Relaxed structures: KLiTa2O6

In KLiTa2O6, one Ta atom in 8 (site 2 of 2) was replaced by Nb or W. All runs used one cell of 40 atoms, in which the atoms and the lattice relaxed.

Nb substituting for Ta (site 2 of 2) in KLiTa2O6 (R3), 1 in 8, relaxed in PBE (VASP):
{"group": "R3", "cell": {"a": 11.268, "c": 14.097}, "sites": [["K", "3a", 0, 0, 0.755], ["K", "9b", 0.1667, 0.8333, 0.0889], ["Li", "3a", 0, 0, 0.197], ["Li", "9b", 0.0001, 0.5001, 0.197], ["Nb", "3a", 0, 0, 0.5021], ["O", "9b", 0.0822, 0.6673, 0.9306], ["O", "9b", 0.0823, 0.1674, 0.9305], ["O", "9b", 0.0847, 0.9137, 0.4358], ["O", "9b", 0.0851, 0.413, 0.4358], ["O", "9b", 0.0854, 0.4179, 0.9307], ["O", "9b", 0.0865, 0.672, 0.4357], ["O", "9b", 0.1615, 0.0815, 0.1022], ["O", "9b", 0.166, 0.0813, 0.5972], ["Ta", "3a", 0, 0, 0.0009], ["Ta", "9b", 0.1668, 0.8332, 0.8386], ["Ta", "9b", 0.1675, 0.3351, 0.3337]]}

W substituting for Ta (site 2 of 2) in KLiTa2O6 (R3), 1 in 8, spin-polarized, relaxed in PBE (VASP):
{"group": "R3", "cell": {"a": 11.238, "c": 14.023}, "sites": [["K", "3a", 0, 0, 0.7555], ["K", "9b", 0.1672, 0.3344, 0.0903], ["Li", "3a", 0, 0, 0.1986], ["Li", "9b", 0.1688, 0.3399, 0.5337], ["O", "9b", 0.0002, 0.251, 0.2624], ["O", "9b", 0.0799, 0.6674, 0.9298], ["O", "9b", 0.0808, 0.1674, 0.9304], ["O", "9b", 0.0832, 0.9162, 0.4327], ["O", "9b", 0.0864, 0.4147, 0.4336], ["O", "9b", 0.0884, 0.6725, 0.4346], ["O", "9b", 0.1611, 0.0818, 0.1021], ["O", "9b", 0.1646, 0.0816, 0.5929], ["Ta", "3a", 0, 0, 0.0018], ["Ta", "9b", 0.0001, 0.5001, 0.0041], ["Ta", "9b", 0.1674, 0.8324, 0.8403], ["W", "3a", 0, 0, 0.5091]]}
